Relaxed structures: Cs2NaAlF6

In Cs2NaAlF6, a fraction x of the F atoms was replaced by Br. Every composition used one cell of 10 atoms with 6 of these sites, and the atoms and the lattice relaxed.

Cs2NaAlF6 (Fm-3m), relaxed in r2SCAN+D3(BJ) (our DFT code):
{"group": "Fm-3m", "cell": {"a": 8.552}, "sites": [["Al", "4b", 0, 0, 0.5], ["Cs", "8c", 0.25, 0.25, 0.25], ["F", "24e", 0, 0, 0.2855], ["Na", "4a", 0, 0, 0]]}

Cs2NaAlF6 (Fm-3m), relaxed in MS0 (VASP):
{"group": "Fm-3m", "cell": {"a": 8.626}, "sites": [["Al", "4b", 0, 0, 0.5], ["Cs", "8c", 0.25, 0.25, 0.25], ["F", "24e", 0, 0, 0.2866], ["Na", "4a", 0, 0, 0]]}

Cs2NaAlBrF5 (I4mm), unstable to distortion according to a learned potential, relaxed in PBEsol (our DFT code):
{"group": "I4mm", "cell": {"a": 6.588, "c": 9.377}, "sites": [["Al", "2a", 0, 0, 0.5329], ["Br", "2a", 0, 0, 0.247], ["Cs", "4b", 0, 0.5, 0.2291], ["F", "2a", 0, 0, 0.7271], ["F", "8c", 0.1936, 0.1936, 0.5186], ["Na", "2a", 0, 0, 0.9604]]}

Cs2NaAlBrF5 (I4mm), unstable to distortion according to a learned potential, relaxed in r2SCAN+D3(BJ) (our DFT code):
{"group": "I4mm", "cell": {"a": 6.562, "c": 9.263}, "sites": [["Al", "2a", 0, 0, 0.4713], ["Br", "2a", 0, 0, 0.7612], ["Cs", "4b", 0, 0.5, 0.2501], ["F", "2a", 0, 0, 0.2764], ["F", "8c", 0.1936, 0.1936, 0.4867], ["Na", "2a", 0, 0, 0.0441]]}

Cs2NaAlBrF5 (I4mm), unstable to distortion according to a learned potential, relaxed in LDA (CP2K):
{"group": "I4mm", "cell": {"a": 6.418, "c": 9.116}, "sites": [["Al", "2a", 0, 0, 0.4723], ["Br", "2a", 0, 0, 0.7564], ["Cs", "4b", 0, 0.5, 0.2569], ["F", "2a", 0, 0, 0.2749], ["F", "8c", 0.1977, 0.1977, 0.4851], ["Na", "2a", 0, 0, 0.0423]]}

Cs2NaAlBr3F3 (Fmm2), unstable to distortion according to a learned potential, relaxed in PBEsol (our DFT code):
{"group": "Fmm2", "cell": {"a": 8.216, "b": 11.019, "c": 11.68}, "sites": [["Al", "4a", 0, 0, 0.4737], ["Br", "4a", 0, 0, 0.736], ["Br", "8c", 0, 0.2341, 0.4947], ["Cs", "8b", 0.25, 0.25, 0.2454], ["F", "4a", 0, 0, 0.326], ["F", "8d", 0.2065, 0, 0.5032], ["Na", "4a", 0, 0, 0.9775]]}

Cs2NaAlBr3F3 (Fmm2), unstable to distortion according to a learned potential, relaxed in r2SCAN+D3(BJ) (our DFT code):
{"group": "Fmm2", "cell": {"a": 8.101, "b": 11.051, "c": 11.954}, "sites": [["Al", "4a", 0, 0, 0.5314], ["Br", "4a", 0, 0, 0.251], ["Br", "8c", 0, 0.2335, 0.5096], ["Cs", "8b", 0.25, 0.25, 0.2597], ["F", "4a", 0, 0, 0.6743], ["F", "8d", 0.2038, 0, 0.493], ["Na", "4a", 0, 0, 0.0186]]}

Cs2NaAlBr3F3 (Fmm2), unstable to distortion according to a learned potential, relaxed in MS0 (VASP):
{"group": "Fmm2", "cell": {"a": 8.19, "b": 11.118, "c": 12.248}, "sites": [["Al", "4a", 0, 0, 0.532], ["Br", "4a", 0, 0, 0.2464], ["Br", "8c", 0, 0.232, 0.511], ["Cs", "8b", 0.25, 0.25, 0.2617], ["F", "4a", 0, 0, 0.6719], ["F", "8d", 0.201, 0, 0.4914], ["Na", "4a", 0, 0, 0.0215]]}

Cs2NaAlBr3F3 (Fmm2), unstable to distortion according to a learned potential, relaxed in LDA (CP2K):
{"group": "Fmm2", "cell": {"a": 8.069, "b": 10.818, "c": 11.329}, "sites": [["Al", "4a", 0, 0, 0.4762], ["Br", "4a", 0, 0, 0.7293], ["Br", "8c", 0, 0.237, 0.4976], ["Cs", "8b", 0.25, 0.25, 0.2492], ["F", "4a", 0, 0, 0.3243], ["F", "8d", 0.2111, 0, 0.4984], ["Na", "4a", 0, 0, 0.9798]]}

Cs2NaAlBr5F (I4mm), relaxed in PBEsol (our DFT code):
{"group": "I4mm", "cell": {"a": 7.747, "c": 9.67}, "sites": [["Al", "2a", 0, 0, 0.5166], ["Br", "2a", 0, 0, 0.264], ["Br", "8c", 0.2334, 0.2334, 0.5162], ["Cs", "4b", 0, 0.5, 0.2602], ["F", "2a", 0, 0, 0.698], ["Na", "2a", 0, 0, 0.9364]]}

Cs2NaAlBr5F (I4mm), relaxed in r2SCAN+D3(BJ) (our DFT code):
{"group": "I4mm", "cell": {"a": 7.765, "c": 9.686}, "sites": [["Al", "2a", 0, 0, 0.5166], ["Br", "2a", 0, 0, 0.265], ["Br", "8c", 0.234, 0.234, 0.516], ["Cs", "4b", 0, 0.5, 0.2609], ["F", "2a", 0, 0, 0.6968], ["Na", "2a", 0, 0, 0.9358]]}

Cs2NaAlBr5F (I4mm), relaxed in LDA (CP2K):
{"group": "I4mm", "cell": {"a": 7.59, "c": 9.557}, "sites": [["Al", "2a", 0, 0, 0.5154], ["Br", "2a", 0, 0, 0.2629], ["Br", "8c", 0.2363, 0.2363, 0.5178], ["Cs", "4b", 0, 0.5, 0.2618], ["F", "2a", 0, 0, 0.6978], ["Na", "2a", 0, 0, 0.929]]}

Cs2NaAlBr6 (Fm-3m), relaxed in PBEsol (our DFT code):
{"group": "Fm-3m", "cell": {"a": 10.798}, "sites": [["Al", "4b", 0, 0, 0.5], ["Br", "24e", 0, 0, 0.2681], ["Cs", "8c", 0.25, 0.25, 0.25], ["Na", "4a", 0, 0, 0]]}

Cs2NaAlBr6 (Fm-3m), relaxed in r2SCAN+D3(BJ) (our DFT code):
{"group": "Fm-3m", "cell": {"a": 10.805}, "sites": [["Al", "4b", 0, 0, 0.5], ["Br", "24e", 0, 0, 0.2676], ["Cs", "8c", 0.25, 0.25, 0.25], ["Na", "4a", 0, 0, 0]]}

Cs2NaAlBr6 (Fm-3m), relaxed in MS0 (VASP):
{"group": "Fm-3m", "cell": {"a": 10.946}, "sites": [["Al", "4b", 0, 0, 0.5], ["Br", "24e", 0, 0, 0.2696], ["Cs", "8c", 0.25, 0.25, 0.25], ["Na", "4a", 0, 0, 0]]}

Cs2NaAlBr6 (Fm-3m), relaxed in LDA (CP2K):
{"group": "Fm-3m", "cell": {"a": 10.601}, "sites": [["Al", "4b", 0, 0, 0.5], ["Br", "24e", 0, 0, 0.2657], ["Cs", "8c", 0.25, 0.25, 0.25], ["Na", "4a", 0, 0, 0]]}
